Relaxed structures: ScIn2AlGa2N6

In ScIn2AlGa2N6, one N atom in 18 (next to 3 In and 1 Sc) was replaced by C, O or Se. All runs used one cell of 36 atoms, in which the atoms and the lattice relaxed.

ScIn2AlGa2N6 (Cm), relaxed in r2SCAN:
{"group": "Cm", "cell": {"a": 12.195, "b": 3.33, "c": 7.952, "beta": 104.41}, "sites": [["Al", "2a", 0.0571, 0, 0.6011], ["Ga", "2a", 0.1126, 0, 0.238], ["Ga", "2a", 0.2735, 0.5, 0.5507], ["In", "2a", 0.2156, 0.5, 0.9418], ["In", "2a", 0.4461, 0, 0.8793], ["N", "2a", 0.0944, 0.5, 0.0981], ["N", "2a", 0.1423, 0.5, 0.6639], ["N", "2a", 0.2585, 0, 0.4113], ["N", "2a", 0.321, 0, 0.0221], ["N", "2a", 0.4303, 0.5, 0.7053], ["N", "2a", 0.4943, 0.5, 0.3624], ["Sc", "2a", 0.3943, 0, 0.286]]}

ScIn2AlGa2N6 (Cm), relaxed in r2SCAN+D3(BJ):
{"group": "Cm", "cell": {"a": 12.153, "b": 3.32, "c": 7.928, "beta": 104.39}, "sites": [["Al", "2a", 0.0572, 0, 0.6011], ["Ga", "2a", 0.1126, 0, 0.238], ["Ga", "2a", 0.2736, 0.5, 0.5507], ["In", "2a", 0.2155, 0.5, 0.9416], ["In", "2a", 0.4461, 0, 0.8793], ["N", "2a", 0.0943, 0.5, 0.0982], ["N", "2a", 0.1424, 0.5, 0.6639], ["N", "2a", 0.2585, 0, 0.4114], ["N", "2a", 0.321, 0, 0.0221], ["N", "2a", 0.4303, 0.5, 0.7052], ["N", "2a", 0.4943, 0.5, 0.3625], ["Sc", "2a", 0.3943, 0, 0.286]]}

C substituting for N (next to 3 In and 1 Sc) in ScIn2AlGa2N6 (Cm), 1 in 18, spin-polarized, relaxed in r2SCAN:
36
Lattice="-6.1339 -4.9652 -0.0117 6.1339 -4.9652 0.0117 -2.0075 0 7.7423" pbc="T T T"
N -2.247 -4.931 0.143
N 3.887 -3.344 0.154
C 3.937 -6.62 0.256
N 0.927 -8.28 0.758
N 0.927 -4.96 0.758
N 1.023 -1.655 0.752
Ga 0.891 -6.62 1.85
Ga -5.22 -4.976 1.831
Ga 0.914 -3.299 1.843
Sc -1.866 -8.293 2.192
Sc -1.866 -4.947 2.192
Sc -1.88 -1.655 2.366
N -0.818 -6.62 2.796
N 5.369 -4.954 2.83
N -0.765 -3.321 2.819
N 2.296 -6.62 3.216
N -3.774 -4.956 3.168
N 2.36 -3.319 3.18
Ga -3.868 -6.62 4.242
Ga 2.239 -4.962 4.283
Ga -3.895 -3.313 4.271
Al -0.515 -6.62 4.638
Al -6.625 -4.959 4.645
Al -0.491 -3.317 4.657
N 0.409 -8.275 5.139
N 0.409 -4.965 5.139
N 0.436 -1.655 5.134
N 3.881 -4.973 5.446
N -2.253 -3.302 5.434
N -2.272 -6.62 5.455
In -2.439 -8.291 6.792
In -2.439 -4.949 6.792
In -2.425 -1.655 6.819
In -5.371 -6.62 7.26
In 0.701 -4.997 7.283
In -5.433 -3.279 7.272

C substituting for N (next to 3 In and 1 Sc) in ScIn2AlGa2N6 (Cm), 1 in 18, spin-polarized, relaxed in PBE (doubtful):
36
Lattice="-6.1719 -5.0196 -0.0093 6.1719 -5.0196 0.0093 -2.0231 0 7.8151" pbc="T T T"
N -2.256 -5.025 0.156
N 3.916 -3.341 0.166
C 3.94 -6.693 0.263
N 0.942 -8.373 0.759
N 0.942 -5.012 0.759
N 1 -1.673 0.755
Ga 0.901 -6.693 1.863
Ga -5.262 -5.026 1.852
Ga 0.91 -3.34 1.861
Sc -1.877 -8.375 2.217
Sc -1.877 -5.01 2.217
Sc -1.892 -1.673 2.366
N -0.825 -6.693 2.828
N -0.788 -3.363 2.845
N 5.384 -5.003 2.854
N 2.323 -6.693 3.241
N -3.792 -5.014 3.192
N 2.38 -3.352 3.201
Ga -3.894 -6.693 4.282
Ga 2.251 -5.014 4.318
Ga -3.921 -3.352 4.309
Al -0.509 -6.693 4.688
Al -6.672 -5.011 4.689
Al -0.5 -3.355 4.698
N 0.41 -8.372 5.19
N 0.41 -5.014 5.19
N 0.427 -1.673 5.171
N -2.281 -6.693 5.506
N 3.902 -5.022 5.502
N -2.27 -3.344 5.493
In -2.45 -8.375 6.858
In -2.45 -5.011 6.858
In -2.477 -1.673 6.875
In -5.428 -6.693 7.318
In 0.741 -5.042 7.364
In -5.431 -3.324 7.354

C substituting for N (next to 3 In and 1 Sc) in ScIn2AlGa2N6 (Cm), 1 in 18, spin-polarized, relaxed in r2SCAN+D3(BJ):
36
Lattice="-6.1138 -4.9486 -0.0118 6.1138 -4.9486 0.0118 -2.0008 0 7.7197" pbc="T T T"
N -2.241 -4.913 0.141
N 3.873 -3.335 0.153
C 3.925 -6.598 0.259
N 0.922 -8.252 0.755
N 0.922 -4.944 0.755
N 1.02 -1.65 0.75
Ga 0.887 -6.598 1.844
Ga -5.202 -4.959 1.825
Ga 0.912 -3.288 1.837
Sc -1.861 -8.266 2.185
Sc -1.861 -4.93 2.185
Sc -1.875 -1.65 2.363
N -0.816 -6.598 2.787
N 5.352 -4.937 2.822
N -0.762 -3.31 2.811
N 2.286 -6.598 3.208
N -3.761 -4.939 3.159
N 2.353 -3.309 3.171
Ga -3.854 -6.598 4.229
Ga 2.232 -4.946 4.271
Ga -3.882 -3.302 4.259
Al -0.512 -6.598 4.625
Al -6.602 -4.942 4.632
Al -0.488 -3.305 4.644
N 0.409 -8.247 5.125
N 0.409 -4.949 5.125
N 0.437 -1.65 5.118
N -2.264 -6.598 5.438
N 3.869 -4.958 5.429
N -2.245 -3.29 5.417
In -2.431 -8.265 6.771
In -2.431 -4.932 6.771
In -2.416 -1.65 6.8
In -5.353 -6.598 7.237
In 0.697 -4.982 7.262
In -5.417 -3.266 7.25

O substituting for N (next to 3 In and 1 Sc) in ScIn2AlGa2N6 (Cm), 1 in 18, relaxed in r2SCAN:
36
Lattice="-6.1001 -4.996 -0.0145 6.1001 -4.996 0.0145 -1.9929 0 7.7394" pbc="T T T"
O 3.882 -6.661 0.172
N -2.231 -4.969 0.184
N 3.869 -3.357 0.199
N 0.965 -8.321 0.773
N 0.965 -5.002 0.773
N 0.923 -1.665 0.769
Ga -5.199 -4.992 1.835
Ga 0.901 -3.334 1.85
Ga 0.902 -6.661 1.851
Sc -1.867 -8.325 2.226
Sc -1.867 -4.998 2.226
Sc -1.841 -1.665 2.202
N -0.79 -6.661 2.811
N 5.298 -5.007 2.826
N -0.802 -3.32 2.811
N 2.367 -6.661 3.169
N -3.77 -5.002 3.177
N 2.33 -3.324 3.191
Ga -3.85 -3.33 4.243
Ga -3.864 -6.661 4.264
Ga 2.25 -4.997 4.257
Al -6.6 -4.997 4.639
Al -0.512 -6.661 4.656
Al -0.5 -3.329 4.653
N 0.425 -8.319 5.126
N 0.425 -5.004 5.126
N 0.408 -1.665 5.158
N -2.265 -6.661 5.456
N 3.839 -4.985 5.468
N -2.261 -3.342 5.454
In -2.413 -8.32 6.815
In -2.413 -5.003 6.815
In -2.346 -1.665 6.767
In -5.385 -3.36 7.25
In -5.342 -6.661 7.303
In 0.715 -4.967 7.264

O substituting for N (next to 3 In and 1 Sc) in ScIn2AlGa2N6 (Cm), 1 in 18, relaxed in PBE:
36
Lattice="-6.162 -5.0418 -0.0101 6.162 -5.0418 0.0101 -2.0188 0 7.8043" pbc="T T T"
O 3.925 -6.722 0.185
N -2.248 -5.016 0.196
N 3.914 -3.387 0.206
N 0.977 -8.397 0.774
N 0.977 -5.048 0.774
N 0.938 -1.681 0.771
Ga 0.905 -6.722 1.864
Ga -5.258 -5.038 1.853
Ga 0.904 -3.365 1.863
Sc -1.892 -8.401 2.249
Sc -1.892 -5.044 2.249
Sc -1.868 -1.681 2.228
N -0.812 -6.722 2.832
N 5.339 -5.053 2.842
N -0.823 -3.35 2.832
N 2.393 -6.722 3.188
N -3.803 -5.048 3.199
N 2.359 -3.356 3.209
Ga -3.905 -6.722 4.3
Ga 2.271 -5.043 4.291
Ga -3.891 -3.361 4.28
Al -0.522 -6.722 4.694
Al -6.672 -5.043 4.68
Al -0.51 -3.36 4.691
N 0.423 -8.395 5.165
N 0.423 -5.05 5.165
N 0.407 -1.681 5.195
N -2.287 -6.722 5.505
N 3.879 -5.031 5.513
N -2.283 -3.372 5.503
In -2.37 -1.681 6.825
In -2.444 -8.396 6.873
In -2.444 -5.049 6.873
In 0.718 -5.007 7.325
In -5.444 -3.396 7.315
In -5.397 -6.722 7.367

O substituting for N (next to 3 In and 1 Sc) in ScIn2AlGa2N6 (Cm), 1 in 18, relaxed in r2SCAN+D3(BJ):
36
Lattice="-6.0787 -4.9793 -0.0153 6.0787 -4.9793 0.0153 -1.9848 0 7.718" pbc="T T T"
O 3.871 -6.639 0.172
N -2.225 -4.951 0.184
N 3.854 -3.348 0.199
N 0.96 -8.293 0.773
N 0.96 -4.985 0.773
N 0.918 -1.66 0.768
Ga 0.9 -6.639 1.846
Ga -5.18 -4.976 1.829
Ga 0.898 -3.323 1.844
Sc -1.861 -8.297 2.219
Sc -1.861 -4.981 2.219
Sc -1.834 -1.66 2.195
N -0.787 -6.639 2.804
N 5.281 -4.99 2.82
N -0.798 -3.309 2.804
N 2.359 -6.639 3.161
N -3.757 -4.986 3.168
N 2.322 -3.313 3.183
Ga 2.244 -4.98 4.246
Ga -3.835 -3.319 4.231
Ga -3.85 -6.639 4.252
Al -0.509 -6.639 4.644
Al -6.574 -4.98 4.625
Al -0.496 -3.318 4.641
N 0.425 -8.292 5.11
N 0.425 -4.987 5.11
N 0.408 -1.66 5.145
N -2.256 -6.639 5.441
N -2.252 -3.331 5.438
N 3.827 -4.968 5.453
In -2.337 -1.66 6.747
In -2.404 -8.292 6.796
In -2.404 -4.986 6.796
In 0.712 -4.954 7.243
In -5.367 -3.345 7.228
In -5.323 -6.639 7.282

Se substituting for N (next to 3 In and 1 Sc) in ScIn2AlGa2N6 (Cm), 1 in 18, relaxed in r2SCAN:
36
Lattice="-6.2374 -5.0343 -0.0104 6.2374 -5.0343 0.0104 -2.0432 0 7.7674" pbc="T T T"
N -2.253 -5.03 0.135
N 3.984 -3.361 0.145
Se -2.181 -1.678 0.406
N 1.091 -1.678 0.747
N 0.893 -8.406 0.759
N 0.893 -5.019 0.759
Ga 0.856 -6.712 1.834
Ga -5.332 -5.059 1.825
Ga 0.906 -3.331 1.836
Sc -1.904 -8.419 2.195
Sc -1.904 -5.006 2.195
N -0.76 -10.042 2.838
N -0.864 -6.712 2.795
N -0.76 -3.383 2.838
Sc -1.896 -1.678 2.979
N 2.251 -6.712 3.23
N -3.853 -5.023 3.156
N 2.385 -3.368 3.167
Ga -3.928 -6.712 4.223
Ga 2.226 -5.014 4.266
Ga -4.011 -3.377 4.256
Al -0.545 -6.712 4.643
Al -6.678 -4.962 4.656
Al -0.441 -3.429 4.666
N 0.423 -8.365 5.149
N 0.423 -5.06 5.149
N 0.423 -1.678 5.118
N -2.275 -3.338 5.342
N 3.962 -5.052 5.352
N -2.314 -6.712 5.451
In -2.15 -1.678 6.693
In -2.501 -8.417 6.776
In -2.501 -5.008 6.776
In -5.392 -6.712 7.293
In 0.584 -4.846 7.29
In -5.653 -3.545 7.279

Se substituting for N (next to 3 In and 1 Sc) in ScIn2AlGa2N6 (Cm), 1 in 18, relaxed in PBE:
36
Lattice="-6.293 -5.0827 -0.0069 6.293 -5.0827 0.0069 -2.0659 0 7.8395" pbc="T T T"
N -2.273 -5.079 0.153
N 4.02 -3.392 0.159
Se -2.2 -1.694 0.4
N 0.906 -8.488 0.761
N 0.906 -5.066 0.761
N 1.095 -1.694 0.751
Ga 0.867 -6.777 1.849
Ga -5.384 -5.106 1.845
Ga 0.909 -3.365 1.852
Sc -1.927 -8.495 2.223
Sc -1.927 -5.058 2.223
N -0.88 -6.777 2.819
N -0.783 -10.135 2.863
N -0.783 -3.419 2.863
Sc -1.91 -1.694 2.978
N -3.881 -5.072 3.182
N 2.412 -3.399 3.189
N 2.287 -6.777 3.253
Ga -3.966 -6.777 4.266
Ga 2.249 -5.061 4.304
Ga -4.044 -3.41 4.297
Al -0.554 -6.777 4.685
Al -6.747 -5.011 4.702
Al -0.454 -3.46 4.709
N 0.421 -8.447 5.191
N 0.421 -5.107 5.191
N 0.421 -1.694 5.165
N 3.998 -5.092 5.411
N -2.295 -3.379 5.404
N -2.333 -6.777 5.506
In -2.173 -1.694 6.749
In -2.531 -8.494 6.846
In -2.531 -5.06 6.846
In -5.705 -3.583 7.345
In -5.444 -6.777 7.37
In 0.588 -4.888 7.352

Se substituting for N (next to 3 In and 1 Sc) in ScIn2AlGa2N6 (Cm), 1 in 18, relaxed in r2SCAN+D3(BJ):
36
Lattice="-6.2186 -5.0143 -0.0112 6.2186 -5.0143 0.0112 -2.0361 0 7.7379" pbc="T T T"
N -2.245 -5.008 0.129
N 3.974 -3.349 0.14
Se -2.168 -1.671 0.431
N 1.09 -1.671 0.743
N 0.886 -8.372 0.753
N 0.886 -4.999 0.753
Ga 0.85 -6.686 1.823
Ga -5.317 -5.04 1.815
Ga 0.902 -3.317 1.826
Sc -1.899 -8.388 2.185
Sc -1.899 -4.983 2.185
N -0.755 -10.001 2.828
N -0.865 -6.686 2.782
N -0.755 -3.37 2.828
Sc -1.891 -1.671 3.006
N -3.842 -5.002 3.142
N 2.238 -6.686 3.215
N 2.377 -3.355 3.153
Ga -3.916 -6.686 4.203
Ga 2.217 -4.994 4.248
Ga -4.002 -3.363 4.237
Al -0.543 -6.686 4.623
Al -6.651 -4.939 4.64
Al -0.432 -3.418 4.651
N 0.423 -8.327 5.133
N 0.423 -5.045 5.133
N 0.424 -1.671 5.095
N 3.951 -5.038 5.323
N -2.268 -3.319 5.312
N -2.308 -6.686 5.426
In -2.491 -8.387 6.744
In -2.491 -4.985 6.744
In -2.151 -1.671 6.673
In -5.374 -6.686 7.26
In 0.586 -4.835 7.266
In -5.632 -3.522 7.255
